Relaxed structures: Na3Ba3PBi2

One point defect at a time was put into Na3Ba3PBi2: Na vacancy; Ba vacancy; P interstitial. The perfect cell has 27 atoms. Its lattice was held, and the atoms relaxed.

Na3Ba3PBi2 (P31m), relaxed in r2SCAN:
{"group": "P31m", "cell": {"a": 8.46, "c": 5.022}, "sites": [["Ba", "3c", 0, 0.3909, 0.5001], ["Bi", "2b", "1/3", "2/3", 0.0001], ["Na", "3c", 0, 0.7686, 0.0001], ["P", "1a", 0, 0, 0.4993]]}

Na3Ba3PBi2 (P31m), relaxed in PBEsol:
{"group": "P31m", "cell": {"a": 8.349, "c": 4.968}, "sites": [["Ba", "3c", 0, 0.3909, 0.5002], ["Bi", "2b", "1/3", "2/3", 0.0002], ["Na", "3c", 0, 0.7686, 0], ["P", "1a", 0, 0, 0.4989]]}

Na3Ba3PBi2 (P31m), relaxed in r2SCAN+D3(BJ):
{"group": "P31m", "cell": {"a": 8.39, "c": 4.988}, "sites": [["Ba", "3c", 0, 0.3916, 0.4999], ["Bi", "2b", "1/3", "2/3", 0.9998], ["Na", "3c", 0, 0.7691, 0], ["P", "1a", 0, 0, 0.5007]]}

A neutral Na vacancy in Na3Ba3PBi2 (P31m), 27-atom cell, relaxed in r2SCAN:
26
Lattice="4.23 7.3265 -5.0216 4.23 -7.3265 -5.0216 -8.4599 0 -5.0216" pbc="T T T"
P -0.135 0 -12.41
Bi -4.249 -2.466 -10.011
Bi 4.243 -2.434 -10.04
Na -0.985 -1.687 -10.037
Na 1.908 0 -9.982
Na -0.985 1.687 -10.037
Bi 4.243 2.434 -10.04
Bi -4.249 2.466 -10.011
Ba -2.566 -4.617 -7.616
Ba -2.566 4.617 -7.616
Ba 1.673 -2.878 -7.52
Ba -3.292 0 -7.499
P 0.026 0 -7.522
Ba 5.126 0 -7.497
Ba 1.673 2.878 -7.52
Bi -4.128 -2.524 -5.07
Na -0.962 -1.7 -5.051
Na -0.962 1.7 -5.051
Bi -4.128 2.524 -5.07
Na 3.312 -5.74 -5.002
Na 1.906 0 -5.048
Na 3.312 5.74 -5.002
P -0.134 0 -2.655
Ba -3.33 0 -2.592
Ba 1.645 -2.749 -2.44
Ba 1.645 2.749 -2.44

A neutral Na vacancy in Na3Ba3PBi2 (P31m), 27-atom cell, relaxed in PBEsol:
26
Lattice="4.1746 7.2306 -4.9681 4.1746 -7.2306 -4.9681 -8.3492 0 -4.9681" pbc="T T T"
P -0.128 0 -12.283
Bi -4.197 -2.435 -9.906
Na -0.976 -1.67 -9.928
Na 1.89 0 -9.879
Na -0.976 1.67 -9.928
Bi -4.197 2.435 -9.906
Ba -2.531 -4.554 -7.529
Ba -2.531 4.554 -7.529
Ba 1.65 -2.841 -7.445
Ba -3.252 0 -7.425
P 0.02 0 -7.443
Ba 5.061 0 -7.419
Ba 1.65 2.841 -7.445
Bi 0.016 -4.827 -4.965
Bi -4.086 -2.475 -5.015
Na -0.95 -1.678 -4.999
Na 1.89 0 -4.995
Na -0.95 1.678 -4.999
Bi -4.086 2.475 -5.015
Bi 0.016 4.827 -4.965
Na 3.274 -5.663 -4.948
Na 3.274 5.663 -4.948
Ba -3.281 0 -2.556
P -0.124 0 -2.614
Ba 1.622 -2.713 -2.415
Ba 1.622 2.713 -2.415

A neutral Na vacancy in Na3Ba3PBi2 (P31m), 27-atom cell, relaxed in r2SCAN+D3(BJ):
26
Lattice="4.1948 7.2655 -4.9881 4.1948 -7.2655 -4.9881 -8.3895 0 -4.9881" pbc="T T T"
P -0.13 0 -12.33
Bi 4.211 -2.413 -9.972
Na -0.977 -1.671 -9.965
Na -0.977 1.671 -9.965
Bi 4.211 2.413 -9.972
Bi -4.213 -2.444 -9.944
Na 1.891 0 -9.917
Bi -4.213 2.444 -9.944
Ba -2.541 -4.575 -7.565
Ba -2.541 4.575 -7.565
Ba 1.663 -2.859 -7.47
P 0.024 0 -7.473
Ba 1.663 2.859 -7.47
Ba -3.276 0 -7.449
Ba 5.077 0 -7.448
Na 3.292 -5.697 -4.97
Bi -4.097 -2.5 -5.037
Na -0.953 -1.684 -5.021
Na 1.89 0 -5.012
Na -0.953 1.684 -5.021
Bi -4.097 2.5 -5.037
Na 3.292 5.697 -4.97
Ba -3.315 0 -2.574
P -0.132 0 -2.632
Ba 1.631 -2.731 -2.424
Ba 1.631 2.731 -2.424

A neutral Ba vacancy in Na3Ba3PBi2 (P31m), 27-atom cell, relaxed in r2SCAN:
26
Lattice="4.23 7.3265 -5.0216 4.23 -7.3265 -5.0216 -8.4599 0 -5.0216" pbc="T T T"
P -0.047 0 -12.591
Bi 0.042 -4.788 -10.081
Na -0.96 -1.645 -10.061
Na 2.002 0 -10.118
Na -0.96 1.645 -10.061
Bi 0.042 4.788 -10.081
Bi 4.115 -2.472 -9.99
Bi 4.115 2.472 -9.99
Ba -2.546 -4.541 -7.59
Ba 5.17 0 -7.576
Ba -2.546 4.541 -7.59
Ba 1.529 -2.809 -7.451
Ba -3.311 0 -7.502
P -0.062 0 -7.518
Ba 1.529 2.809 -7.451
Na 3.179 -5.735 -5.334
Na 3.179 5.735 -5.334
Bi 4.255 -2.462 -5.066
Bi 4.255 2.462 -5.066
Na -6.391 0 -5.014
Na 1.965 0 -4.978
Na -1.116 -1.578 -4.642
Na -1.116 1.578 -4.642
Ba 1.753 -2.92 -2.539
P 0.4 0 -2.488
Ba 1.753 2.92 -2.539

A neutral Ba vacancy in Na3Ba3PBi2 (P31m), 27-atom cell, relaxed in PBEsol:
26
Lattice="4.1746 7.2306 -4.9681 4.1746 -7.2306 -4.9681 -8.3492 0 -4.9681" pbc="T T T"
P -0.046 0 -12.46
Bi 0.038 -4.727 -9.967
Na -0.951 -1.622 -9.951
Na 1.971 0 -10.014
Na -0.951 1.622 -9.951
Bi 0.038 4.727 -9.967
Bi 4.061 -2.448 -9.883
Bi 4.061 2.448 -9.883
Ba -2.52 -4.473 -7.508
Ba 5.107 0 -7.503
Ba -2.52 4.473 -7.508
Ba 1.509 -2.765 -7.375
Ba -3.278 0 -7.418
P -0.07 0 -7.425
Ba 1.509 2.765 -7.375
Na 3.132 -5.651 -5.286
Na 3.132 5.651 -5.286
Bi 4.2 -2.428 -5.015
Bi 4.2 2.428 -5.015
Na -6.312 0 -4.942
Na 1.943 0 -4.939
Na -1.093 -1.562 -4.59
Na -1.093 1.562 -4.59
Ba 1.735 -2.883 -2.513
P 0.423 0 -2.458
Ba 1.735 2.883 -2.513

A neutral Ba vacancy in Na3Ba3PBi2 (P31m), 27-atom cell, relaxed in r2SCAN+D3(BJ):
26
Lattice="4.1948 7.2655 -4.9881 4.1948 -7.2655 -4.9881 -8.3895 0 -4.9881" pbc="T T T"
P -0.047 0 -12.504
Na 1.983 0 -10.054
Bi 0.041 -4.766 -10
Na -0.952 -1.631 -9.987
Na -0.952 1.631 -9.987
Bi 0.041 4.766 -10
Bi 4.09 -2.446 -9.93
Bi 4.09 2.446 -9.93
Ba -2.524 -4.496 -7.535
Ba -3.298 0 -7.45
P -0.061 0 -7.461
Ba 5.123 0 -7.526
Ba -2.524 4.496 -7.535
Ba 1.527 -2.797 -7.406
Ba 1.527 2.797 -7.406
Na 3.143 -5.69 -5.3
Na 3.143 5.69 -5.3
Bi 4.222 -2.441 -5.031
Na -6.353 0 -4.967
Na 1.945 0 -4.958
Bi 4.222 2.441 -5.031
Na -1.099 -1.562 -4.626
Na -1.099 1.562 -4.626
Ba 1.74 -2.9 -2.521
P 0.386 0 -2.474
Ba 1.74 2.9 -2.521

A neutral P interstitial in Na3Ba3PBi2 (P31m), 27-atom cell, spin-polarized, relaxed in r2SCAN:
28
Lattice="4.23 7.3265 -5.0216 4.23 -7.3265 -5.0216 -8.4599 0 -5.0216" pbc="T T T"
P 0.047 0.016 -12.523
Na 2.164 0.016 -10.322
Na -0.983 -1.686 -10.104
Na -0.978 1.712 -10.098
Bi -4.182 -2.487 -10.001
Bi -4.179 2.516 -9.998
Ba 1.795 -3.018 -7.568
P -0.401 0.004 -7.557
Ba 1.805 3.063 -7.564
Ba -2.509 -4.402 -7.52
Ba -3.434 0.013 -7.515
P 1.737 0.023 -7.547
Ba 4.933 0.015 -7.51
Ba -2.51 4.434 -7.519
Bi 0.088 -4.848 -5.054
Na -0.93 -1.696 -5.071
Na -0.929 1.724 -5.077
Bi 0.087 4.877 -5.054
Bi -4.215 -2.419 -5.025
Na -6.48 0.015 -4.966
Bi -4.216 2.448 -5.027
Na 3.288 -5.646 -4.908
Na 3.288 5.677 -4.906
Na 2.133 0.015 -4.789
Ba 1.687 -2.88 -2.49
Ba -3.204 0.016 -2.544
P 0.072 0.012 -2.54
Ba 1.683 2.908 -2.491

A neutral P interstitial in Na3Ba3PBi2 (P31m), 27-atom cell, spin-polarized, relaxed in PBEsol (doubtful):
28
Lattice="4.1746 7.2306 -4.9681 4.1746 -7.2306 -4.9681 -8.3492 0 -4.9681" pbc="T T T"
P 0.058 0.015 -12.394
Na 2.114 0.016 -10.194
Na -0.965 -1.641 -9.99
Na -0.961 1.668 -9.984
Bi 0.006 -4.803 -9.947
Bi -4.132 -2.451 -9.891
Bi -4.129 2.479 -9.888
Ba 1.779 -2.98 -7.498
P -0.402 0.006 -7.489
Ba 1.788 3.022 -7.495
Ba -2.476 -4.355 -7.441
Ba -3.37 0.013 -7.429
P 1.754 0.021 -7.438
Ba 4.841 0.015 -7.424
Ba -2.477 4.386 -7.44
Bi 0.088 -4.784 -5.006
Bi -4.168 -2.399 -4.977
Na -0.906 -1.658 -5.043
Na -0.906 1.686 -5.048
Bi 0.086 4.814 -5.006
Na 3.243 -5.581 -4.853
Na -6.397 0.014 -4.92
Na 3.243 5.61 -4.851
Na 2.089 0.014 -4.711
Ba 1.659 -2.841 -2.46
Ba -3.157 0.016 -2.528
P 0.061 0.013 -2.495
Ba 1.656 2.869 -2.461

A neutral P interstitial in Na3Ba3PBi2 (P31m), 27-atom cell, spin-polarized, relaxed in r2SCAN+D3(BJ):
28
Lattice="4.1948 7.2655 -4.9881 4.1948 -7.2655 -4.9881 -8.3895 0 -4.9881" pbc="T T T"
P 0.04 0.015 -12.439
Na 2.138 0.015 -10.254
Na -0.97 -1.667 -10.027
Na -0.966 1.694 -10.022
Bi -4.148 -2.466 -9.935
Bi -4.145 2.495 -9.933
Ba -2.488 -4.363 -7.467
Ba 1.786 -3.005 -7.519
Ba -3.417 0.013 -7.465
P -0.404 0.007 -7.507
P 1.733 0.021 -7.493
Ba 4.909 0.015 -7.458
Ba 1.795 3.047 -7.516
Ba -2.489 4.394 -7.467
Bi 0.087 -4.809 -5.02
Bi -4.184 -2.4 -4.991
Na -0.918 -1.676 -5.043
Na -0.918 1.704 -5.047
Bi -4.185 2.429 -4.993
Bi 0.085 4.838 -5.02
Na 3.264 -5.604 -4.884
Na -6.432 0.015 -4.934
Na 3.264 5.634 -4.882
Na 2.108 0.015 -4.752
Ba 1.675 -2.863 -2.474
Ba -3.184 0.016 -2.529
P 0.069 0.013 -2.518
Ba 1.672 2.89 -2.476
